Relaxed structures: Ti2NbRu3

The outermost plane of Ru on both faces of a (110) film of Ti2NbRu3 was replaced by Al, Co or Ir. The film has 24 atoms in its cell. They relaxed, at the in-plane lattice that an earlier step gave it.

A (110) film of Ti2NbRu3, about 9 Å thick ({110} on the underlying cubic axes), relaxed in PBEsol:
24
Lattice="9.3268 0 0 0 4.3264 0 0 0 19.4896" pbc="T T F"
Nb 0 2.163 6.354
Ti 3.121 2.163 6.476
Ti 6.206 2.163 6.476
Ru 1.568 0 6.634
Ru 7.758 0 6.634
Ru 4.663 0 6.656
Nb 0 0 8.611
Ti 3.15 0 8.633
Ti 6.177 0 8.633
Ru 1.576 2.163 8.643
Ru 7.751 2.163 8.643
Ru 4.663 2.163 8.665
Ru 1.576 0 10.847
Ru 4.663 0 10.825
Ru 7.751 0 10.847
Nb 0 2.163 10.879
Ti 3.15 2.163 10.857
Ti 6.177 2.163 10.857
Ru 4.663 2.163 12.833
Ru 1.568 2.163 12.855
Ru 7.758 2.163 12.855
Ti 3.121 0 13.014
Ti 6.206 0 13.014
Nb 0 0 13.135

A (110) film of Ti2NbRu3, about 9 Å thick ({110} on the underlying cubic axes), relaxed in r2SCAN:
24
Lattice="9.3268 0 0 0 4.3264 0 0 0 19.4896" pbc="T T F"
Nb 0 2.163 6.289
Ti 3.122 2.163 6.426
Ti 6.205 2.163 6.426
Ru 1.567 0 6.606
Ru 4.663 0 6.624
Ru 7.76 0 6.606
Nb 0 0 8.591
Ti 3.15 0 8.618
Ti 6.177 0 8.618
Ru 1.57 2.163 8.635
Ru 7.757 2.163 8.635
Ru 4.663 2.163 8.655
Ru 4.663 0 10.834
Ru 1.57 0 10.855
Ru 7.757 0 10.855
Nb 0 2.163 10.898
Ti 3.15 2.163 10.872
Ti 6.177 2.163 10.872
Ru 1.567 2.163 12.883
Ru 4.663 2.163 12.865
Ru 7.76 2.163 12.883
Ti 3.122 0 13.064
Ti 6.205 0 13.064
Nb 0 0 13.201

A (110) film of Ti2NbRu3, about 9 Å thick ({110} on the underlying cubic axes), with Al for the outermost Ru, relaxed in PBEsol:
24
Lattice="9.3268 0 0 0 4.3264 0 0 0 19.7808" pbc="T T F"
Al 1.584 0 6.258
Al 7.743 0 6.258
Al 4.663 0 6.415
Nb 0 2.163 6.668
Ti 3.071 2.163 6.778
Ti 6.256 2.163 6.778
Nb 0 0 8.732
Ti 3.122 0 8.812
Ti 6.205 0 8.812
Ru 1.614 2.163 8.825
Ru 4.663 2.163 8.795
Ru 7.713 2.163 8.825
Ru 1.614 0 10.956
Ru 4.663 0 10.986
Ru 7.713 0 10.956
Nb 0 2.163 11.049
Ti 3.122 2.163 10.969
Ti 6.205 2.163 10.969
Ti 3.071 0 13.003
Ti 6.256 0 13.003
Nb 0 0 13.112
Al 4.663 2.163 13.366
Al 1.584 2.163 13.523
Al 7.743 2.163 13.523

A (110) film of Ti2NbRu3, about 9 Å thick ({110} on the underlying cubic axes), with Al for the outermost Ru, relaxed in r2SCAN:
24
Lattice="9.3268 0 0 0 4.3264 0 0 0 19.7808" pbc="T T F"
Al 1.601 0 6.213
Al 7.726 0 6.213
Al 4.663 0 6.384
Nb 0 2.163 6.582
Ti 3.075 2.163 6.739
Ti 6.252 2.163 6.739
Nb 0 0 8.695
Ti 3.118 0 8.799
Ti 6.209 0 8.799
Ru 1.598 2.163 8.812
Ru 4.663 2.163 8.786
Ru 7.729 2.163 8.812
Ru 1.598 0 10.969
Ru 4.663 0 10.995
Ru 7.729 0 10.969
Ti 3.118 2.163 10.981
Ti 6.209 2.163 10.981
Nb 0 2.163 11.086
Ti 3.075 0 13.041
Ti 6.252 0 13.041
Nb 0 0 13.199
Al 4.663 2.163 13.397
Al 1.601 2.163 13.567
Al 7.726 2.163 13.567

A (110) film of Ti2NbRu3, about 9 Å thick ({110} on the underlying cubic axes), with Co for the outermost Ru, relaxed in PBEsol:
24
Lattice="9.3268 0 0 0 4.3264 0 0 0 19.7808" pbc="T T F"
Nb 0 2.163 6.613
Ti 3.139 2.163 6.673
Ti 6.188 2.163 6.673
Co 1.541 0 6.918
Co 7.786 0 6.918
Co 4.663 0 6.956
Nb 0 0 8.763
Ti 3.152 0 8.772
Ti 6.175 0 8.772
Ru 1.591 2.163 8.784
Ru 4.663 2.163 8.799
Ru 7.736 2.163 8.784
Ru 1.591 0 10.997
Ru 4.663 0 10.981
Ru 7.736 0 10.997
Nb 0 2.163 11.018
Ti 3.152 2.163 11.009
Ti 6.175 2.163 11.009
Co 4.663 2.163 12.825
Co 1.541 2.163 12.863
Co 7.786 2.163 12.863
Ti 3.139 0 13.108
Ti 6.188 0 13.108
Nb 0 0 13.168

A (110) film of Ti2NbRu3, about 9 Å thick ({110} on the underlying cubic axes), with Co for the outermost Ru, relaxed in r2SCAN:
24
Lattice="9.3268 0 0 0 4.3264 0 0 0 19.7808" pbc="T T F"
Nb 0 2.163 6.542
Ti 3.15 2.163 6.616
Ti 6.176 2.163 6.616
Co 1.529 0 6.888
Co 4.663 0 6.923
Co 7.798 0 6.888
Nb 0 0 8.741
Ti 3.151 0 8.755
Ti 6.176 0 8.755
Ru 1.578 2.163 8.772
Ru 4.663 2.163 8.787
Ru 7.748 2.163 8.772
Ru 1.578 0 11.009
Ru 4.663 0 10.994
Ru 7.748 0 11.009
Nb 0 2.163 11.04
Ti 3.151 2.163 11.025
Ti 6.176 2.163 11.025
Co 1.529 2.163 12.893
Co 4.663 2.163 12.858
Co 7.798 2.163 12.893
Nb 0 0 13.239
Ti 3.15 0 13.165
Ti 6.176 0 13.165

A (110) film of Ti2NbRu3, about 9 Å thick ({110} on the underlying cubic axes), with Ir for the outermost Ru, relaxed in PBEsol:
24
Lattice="9.3268 0 0 0 4.3264 0 0 0 19.7808" pbc="T T F"
Nb 0 2.163 6.513
Ti 3.148 2.163 6.521
Ti 6.179 2.163 6.521
Ir 1.602 0 6.752
Ir 4.663 0 6.779
Ir 7.725 0 6.752
Nb 0 0 8.804
Ti 3.15 0 8.808
Ti 6.177 0 8.808
Ru 1.596 2.163 8.769
Ru 4.663 2.163 8.786
Ru 7.731 2.163 8.769
Ru 1.596 0 11.012
Ru 4.663 0 10.995
Ru 7.731 0 11.012
Nb 0 2.163 10.977
Ti 3.15 2.163 10.973
Ti 6.177 2.163 10.973
Ir 1.602 2.163 13.029
Ir 4.663 2.163 13.002
Ir 7.725 2.163 13.029
Nb 0 0 13.268
Ti 3.148 0 13.259
Ti 6.179 0 13.259

A (110) film of Ti2NbRu3, about 9 Å thick ({110} on the underlying cubic axes), with Ir for the outermost Ru, relaxed in r2SCAN:
24
Lattice="9.3268 0 0 0 4.3264 0 0 0 19.7808" pbc="T T F"
Nb 0 2.163 6.419
Ti 3.152 2.163 6.471
Ti 6.175 2.163 6.471
Ir 1.586 0 6.718
Ir 4.663 0 6.75
Ir 7.741 0 6.718
Nb 0 0 8.776
Ti 3.15 0 8.792
Ti 6.177 0 8.792
Ru 1.578 2.163 8.761
Ru 4.663 2.163 8.779
Ru 7.749 2.163 8.761
Ru 1.578 0 11.02
Ru 4.663 0 11.002
Ru 7.749 0 11.02
Nb 0 2.163 11.005
Ti 3.15 2.163 10.989
Ti 6.177 2.163 10.989
Ir 4.663 2.163 13.031
Ir 1.586 2.163 13.063
Ir 7.741 2.163 13.063
Ti 3.152 0 13.31
Ti 6.175 0 13.31
Nb 0 0 13.362
